Relaxed structures: Ag3SF2

In Ag3SF2, every F atom was replaced by H or Cl. Each began in the structure of Ag3SF2, and the atoms and the lattice relaxed within its symmetry.

Ag3SF2 (Immm), relaxed in PBEsol (VASP):
{"group": "Immm", "cell": {"a": 3.392, "b": 4.906, "c": 11.212}, "sites": [["Ag", "2a", 0, 0, 0], ["Ag", "4i", 0, 0, 0.34], ["F", "4j", 0, 0.5, 0.2977], ["S", "2d", 0, 0.5, 0]]}

Ag3SF2 (Immm), relaxed in vdW-DF-cx (SIESTA):
{"group": "Immm", "cell": {"a": 3.392, "b": 5.058, "c": 11.022}, "sites": [["Ag", "2a", 0, 0, 0], ["Ag", "4i", 0, 0, 0.3316], ["F", "4j", 0, 0.5, 0.3142], ["S", "2d", 0, 0.5, 0]]}

Ag3SH2 (Immm), unstable to distortion according to a learned potential, relaxed in PBEsol (VASP):
{"group": "Immm", "cell": {"a": 2.835, "b": 5.822, "c": 9.827}, "sites": [["Ag", "2a", 0, 0, 0], ["Ag", "4i", 0, 0, 0.2796], ["H", "4j", 0, 0.5, 0.3565], ["S", "2d", 0, 0.5, 0]]}

Ag3SH2 (Immm), unstable to distortion according to a learned potential, relaxed in vdW-DF-cx (SIESTA) (doubtful: it relaxed to a cell whose proportions differ from the given one's by over 8%):
{"group": "Immm", "cell": {"a": 2.875, "b": 5.541, "c": 10.139}, "sites": [["Ag", "2a", 0, 0, 0], ["Ag", "4i", 0, 0, 0.2777], ["H", "4j", 0, 0.5, 0.3504], ["S", "2d", 0, 0.5, 0]]}

Ag3SCl2 (Immm), unstable to distortion according to a learned potential, relaxed in PBEsol (VASP):
{"group": "Immm", "cell": {"a": 3.604, "b": 5.52, "c": 11.567}, "sites": [["Ag", "2a", 0, 0, 0], ["Ag", "4i", 0, 0, 0.3484], ["Cl", "4j", 0, 0.5, 0.3197], ["S", "2d", 0, 0.5, 0]]}

Ag3SCl2 (Immm), unstable to distortion according to a learned potential, relaxed in vdW-DF-cx (SIESTA):
{"group": "Immm", "cell": {"a": 3.59, "b": 5.475, "c": 12.016}, "sites": [["Ag", "2a", 0, 0, 0], ["Ag", "4i", 0, 0, 0.3488], ["Cl", "4j", 0, 0.5, 0.3193], ["S", "2d", 0, 0.5, 0]]}

Ag3SH2 (Immm), held on the lattice of Ag3SF2, relaxed in r2SCAN (VASP):
{"group": "Immm", "cell": {"a": 3.438, "b": 5.039, "c": 11.006}, "sites": [["Ag", "2a", 0, 0, 0], ["Ag", "4i", 0, 0, 0.3011], ["H", "4j", 0, 0.5, 0.2768], ["S", "2d", 0, 0.5, 0]]}

Ag3SH2 (Immm), held on the lattice of Ag3SF2, relaxed in PBEsol (VASP):
{"group": "Immm", "cell": {"a": 3.391, "b": 4.906, "c": 11.214}, "sites": [["Ag", "2a", 0, 0, 0], ["Ag", "4i", 0, 0, 0.3031], ["H", "4j", 0, 0.5, 0.2735], ["S", "2d", 0, 0.5, 0]]}

Ag3SH2 (Immm), held on the lattice of Ag3SF2, relaxed in vdW-DF-cx (SIESTA):
{"group": "Immm", "cell": {"a": 3.393, "b": 5.058, "c": 11.017}, "sites": [["Ag", "2a", 0, 0, 0], ["Ag", "4i", 0, 0, 0.296], ["H", "4j", 0, 0.5, 0.2861], ["S", "2d", 0, 0.5, 0]]}
